Trigonal Sc3GaSe3S3 from first principles

This crystal was derived from Sc3InS6 (R3) by making a 1 + 1 superlattice of S and Se (0001) planes, then replacing In by Ga.

HSE06: hybrid DFT (VASP), gave the structure
r2SCAN: meta-GGA DFT (VASP), relaxed for itself
MACE-MPA-0: machine-learned potential, relaxed for itself
mBJ: DFT with a model potential (VASP), at the HSE06 geometry

Computing times, on virtual CPUs of a shared AMD EPYC server
Method | k-points | One run
HSE06 (VASP) | 3×3×3 | 7.4 min on 16 CPUs
r2SCAN (VASP) | 5×5×5 | 4.7 min on 2 CPUs
mBJ (VASP) | 5×5×5 | 17 min on 2 CPUs
MS0 (VASP) | 5×5×5 | 6.1 min on 2 CPUs
PBE0 (VASP) | 3×3×3 | 4 min on 16 CPUs
MACE-MPA-0 | n/a | under 1 s on 1 CPU
One run is the wall time to compute the 10-atom cell from scratch, at fixed geometry with those k-points, plus any analysis of its bands, orbitals and charges, which differs between methods. Semilocal runs correct the energies, forces and stresses of HSE06 (VASP) for a coarse k-mesh, and a single run's time leaves them out.

The formation energy's elemental references include the S8 molecule. The HSE06 k-mesh is coarse, which can put its gap about 0.05 eV off.

The crystal is trigonal, R3 (No. 146, hexagonal axes), with a = 6.538 Å, c = 17.810 Å. Its sites are Se 9b (0.3288, 0.3607, 0.2668); S 9b (0.3190, 0.0142, 0.0973); Sc 3a (0, 0, 0.0048), 3a (0, 0, 0.1915), 3a (0, 0, 0.4965); Ga 3a (0, 0, 0.7015). Sc has 3 S at 2.60 to 2.64 and 3 Se at 2.63 to 2.71 Å; Ga has 3 S at 2.45 and 3 Se at 2.68 Å.

At 0 K, MACE-MPA-0 finds no imaginary vibration in a supercell of 80 atoms.

Property | Method and value
Band gap (eV) | HSE06 gives 1.71, r2SCAN gives 1.16, mBJ gives 1.55
Formation energy (eV/atom) | HSE06 gives −1.590, r2SCAN gives −1.628, MACE-MPA-0 gives −1.404
Volume per atom (Å³) | HSE06 gives 21.98, r2SCAN gives 22.08, MACE-MPA-0 gives 22.24
Bulk modulus (GPa) | MACE-MPA-0 gives 67
Harmonic-mean electron mass (m_e) | r2SCAN gives 0.979
Harmonic-mean hole mass (m_e) | r2SCAN gives 0.52

In HSE06 the gap is indirect; the valence edge is mainly Se p. PBE0 typically makes a semiconductor's gap 0.5 eV too wide. The hybrid PBE0 in the program VASP disagrees on the band gap, giving 2.37 eV.